Crystal record: Pb3GeO8 (P-4m2)

This crystal was built from Sn3GeO8 (P-4m2; itself made from SnO2 by substitution) by replacing Sn by Pb.

How was it computed?
The geometry is from r2SCAN (500 eV cutoff) under symmetry constraints. Values from PBEsol and the machine-learned potential PET-OMAD-S follow a separate relaxation.

Computing times, on virtual CPUs of a shared AMD EPYC server
Method | k-points | One run
r2SCAN | 8×8×3 | 1.7 min on 1 CPU
PBEsol | 8×8×3 | 39 s on 1 CPU
HSE06 | 8×8×3 | 2.4 min on 6 CPUs
PET-OMAD-S | n/a | under 1 s on 1 CPU
One run is the wall time to compute the 12-atom cell from scratch, at fixed geometry with those k-points, plus any analysis of its bands, orbitals and charges, which differs between methods.

A machine-learned potential finds that this structure, once disturbed, distorts and gains at least 30 meV per atom. The density of states is a broadened average over interpolated bands, and can be 20% or more from the value at the Fermi level itself.

Where are the atoms?
data_Pb3GeO8
_symmetry_space_group_name_H-M 'P-4m2'
_symmetry_Int_Tables_number 115
_cell_length_a 4.078
_cell_length_b 4.078
_cell_length_c 10.53
_cell_angle_alpha 90
_cell_angle_beta 90
_cell_angle_gamma 90
loop_
_atom_site_label
_atom_site_fract_x
_atom_site_fract_y
_atom_site_fract_z
O1 0 0 0.1726
O2 0 0.5 0.4422
O3 0 0.5 0.0251
O4 0.5 0.5 0.2895
Ge1 0 0 0
Pb1 0 0.5 0.2311
Pb2 0.5 0.5 0.5

What does the calculation predict?
Property | Method and value
Formation energy (eV/atom) | r2SCAN gives −1.029, PBEsol gives −0.966
Volume per atom (Å³) | r2SCAN gives 14.59, PBEsol gives 14.75, PET-OMAD-S gives 14.83
Density of states within 0.4 eV of E_F (states/eV per atom) | r2SCAN gives 0.09, PBEsol gives 0.11
Highest phonon at Γ (cm⁻¹) | PBEsol gives 666, PET-OMAD-S gives 663

It has no band gap in r2SCAN, and the states at the Fermi level are mainly O p.

What is known of its stability?
At 0 K, PBEsol finds it unstable, with imaginary vibration at the zone centre (down to 132i cm⁻¹).